Relaxed structures: Co2NiAl5

The amount of Hg in Co2NiAl5 was varied, by putting it in place of one Al atom (site 3 of 3) in cells of 32 and 8 atoms. In each cell the atoms and the lattice relaxed.

Hg substituting for Al (site 3 of 3) in Co2NiAl5 (R-3m), 5% Hg, spin-polarized, relaxed in r2SCAN:
{"group": "R-3m", "cell": {"a": 5.457, "c": 51.929}, "sites": [["Al", "6c", 0, 0, 0.2404], ["Al", "6c", 0, 0, 0.3797], ["Al", "9e", 0, 0.5, 0], ["Al", "18h", 0.001, 0.5005, 0.2409], ["Al", "18h", 0.0045, 0.5023, 0.381], ["Co", "6c", 0, 0, 0.1301], ["Co", "18h", 0.0009, 0.5005, 0.1303], ["Hg", "3a", 0, 0, 0], ["Ni", "3b", 0, 0, 0.5], ["Ni", "9d", 0, 0.5, 0.5]]}

Hg substituting for Al (site 3 of 3) in Co2NiAl5 (R-3m), 5% Hg, spin-polarized, relaxed in PBEsol:
{"group": "R-3m", "cell": {"a": 5.418, "c": 51.905}, "sites": [["Al", "6c", 0, 0, 0.2388], ["Al", "6c", 0, 0, 0.3804], ["Al", "9e", 0, 0.5, 0], ["Al", "18h", 0.0007, 0.5003, 0.2393], ["Al", "18h", 0.0037, 0.5018, 0.3819], ["Co", "6c", 0, 0, 0.1305], ["Co", "18h", 0.0018, 0.5009, 0.1306], ["Hg", "3a", 0, 0, 0], ["Ni", "3b", 0, 0, 0.5], ["Ni", "9d", 0, 0.5, 0.5]]}

Hg substituting for Al (site 3 of 3) in Co2NiAl5 (R-3m), 20% Hg, spin-polarized, relaxed in r2SCAN:
8
Lattice="-2.7494 0 0 1.3747 -2.3811 0 1.3747 0.7937 18.5969" pbc="T T T"
Hg 0 0 0
Al -1.375 -0.794 3.103
Al 0 -1.587 5.47
Co 0 0 7.423
Ni 1.375 -0.794 9.298
Co 0 -1.587 11.174
Al 0 0 13.127
Al 1.375 -0.794 15.494

Hg substituting for Al (site 3 of 3) in Co2NiAl5 (R-3m), 20% Hg, spin-polarized, relaxed in PBEsol:
8
Lattice="-2.7412 0 0 1.3706 -2.3739 0 1.3706 0.7913 17.9932" pbc="T T T"
Hg 0 0 0
Al -1.371 -0.791 2.874
Al 0 -1.583 5.261
Co 0 0 7.142
Ni 1.371 -0.791 8.997
Co 0 -1.583 10.851
Al 0 0 12.733
Al 1.371 -0.791 15.119
